Computed properties of RbN2 (I4/mmm)

RbN2 was modelled from CsO2 (I4/mmm) by replacing O by N, then replacing Cs by Rb.

How was it computed?
VASP relaxed the cell in PBEsol, with PBE PAW potentials (N, Rb_sv), a 520 eV cutoff, Gaussian smearing of 0.1 eV. A copy was also relaxed with the machine-learned potential PET-OMAD-S, r2SCAN (VASP) and PBEsol+D3(BJ) (GPAW).

Computing times, on virtual CPUs of a shared server
Method | k-points | One run
PBEsol (VASP) | 11×11×11 | not given
PBEsol+D3(BJ) (GPAW) | 11×11×11 | 2.9 min on 2 CPUs
r2SCAN (VASP) | 11×11×11 | not given
PET-OMAD-S | n/a | under 1 s on 1 CPU
One run is the wall time to compute the 3-atom cell from scratch, at fixed geometry with those k-points, plus any analysis of its bands, orbitals and charges, which differs between methods.

The density of states is a broadened average over interpolated bands, and can be 20% or more from the value at the Fermi level itself. The Fermi velocity is from interpolated bands, which at times puts it 10 to 20% too low.

What does the calculation predict?
Property | PBEsol | PET-OMAD-S | r2SCAN | PBEsol+D3(BJ)
Formation energy (eV/atom) | −0.208 | −0.203 | n/a | −0.269
Volume per atom (Å³) | 20.90 | 21.75 | 21.41 | 19.97
Bulk modulus (GPa) | n/a | 17 | n/a | n/a
Density of states at E_F (states/eV per atom) | 0.64 | n/a | 0.66 | 0.60
Highest phonon at Γ (cm⁻¹) | 1965 | 1928 | 2003 | n/a
Mean Fermi velocity (10⁵ m/s) | 3.4 | n/a | 3.3 | 3.6

It has no band gap in PBEsol, and the states at the Fermi level are mainly N p.

What is known of its stability?
At 0 K, PBEsol finds almost no stiffness against one strain, though PBEsol in the program GPAW finds no imaginary vibration at the zone centre.

Where are the atoms?
data_RbN2
_symmetry_space_group_name_H-M 'I4/mmm'
_symmetry_Int_Tables_number 139
_cell_length_a 4.283
_cell_length_b 4.283
_cell_length_c 6.836
_cell_angle_alpha 90
_cell_angle_beta 90
_cell_angle_gamma 90
loop_
_atom_site_label
_atom_site_fract_x
_atom_site_fract_y
_atom_site_fract_z
N1 0 0 0.4141
Rb1 0 0 0